Computed properties of TaMoS2Se2 (P2/m)

The starting structure is that of MoSe2 (P6_3/mmc), with 1/2 of the Se replaced by S and 1/2 of the Mo replaced by Ta in one ordered arrangement.

r2SCAN+D3(BJ): meta-GGA DFT (VASP), gave the structure
HSE06+D3(BJ): hybrid DFT (VASP), at the r2SCAN+D3(BJ) geometry
rev-vdW-DF2: plane-wave DFT (VASP), relaxed for itself

Computing times, on virtual CPUs of a shared AMD EPYC server
Method | k-points | One run
r2SCAN+D3(BJ) (VASP) | 6×9×3 | not given
r2SCAN+D3(BJ) (GPAW) | 6×9×3 | 3.9 min on 8 CPUs
rev-vdW-DF2 (VASP) | 6×9×3 | not given
r2SCAN (VASP) | 6×9×3 | not given
HSE06+D3(BJ) (VASP) | 6×10×4 | not given
One run is the wall time to compute the 12-atom cell from scratch, at fixed geometry with those k-points, plus any analysis of its bands, orbitals and charges, which differs between methods. HSE06+D3(BJ) (VASP) takes its exact exchange from every second k-point along each axis.

The formation energy's elemental references include the S8 molecule. HSE06+D3(BJ) tends to make a metal's bands too wide and its moments too large, so a GGA is often nearer to measurement. The density of states is a broadened average over interpolated bands, and can be 20% or more from the value at the Fermi level itself. The k-mesh alone can make changes of about 3% in the density of states, so its trend here is hardly resolved.

The crystal is monoclinic (P2/m). Its primitive cell in extended XYZ format, in Å:
12
Lattice="5.7634 0 0.0044 0 3.3223 0 0.0098 0 12.5413" pbc="T T T"
S 0.987 1.661 4.754
S 1.952 0 7.756
S 3.822 0 4.79
S 4.787 1.661 7.791
Se 1.939 0 10.971
Se 0.979 1.661 1.599
Se 4.795 1.661 10.946
Se 3.834 0 1.575
Mo 1.934 0 3.264
Mo 3.839 0 9.281
Ta 0.99 1.661 9.247
Ta 4.783 1.661 3.298

Formation energy (eV/atom): r2SCAN+D3(BJ) gives −0.983, rev-vdW-DF2 gives −0.917
Volume per atom (Å³): r2SCAN+D3(BJ) gives 20.01, rev-vdW-DF2 gives 19.95
Density of states within 0.4 eV of E_F (states/eV per atom): r2SCAN+D3(BJ) gives 0.47, HSE06+D3(BJ) gives 0.32, rev-vdW-DF2 gives 0.54

It has no band gap in r2SCAN+D3(BJ), and the states at the Fermi level are mainly Mo d and Ta d. It has none in HSE06+D3(BJ) either.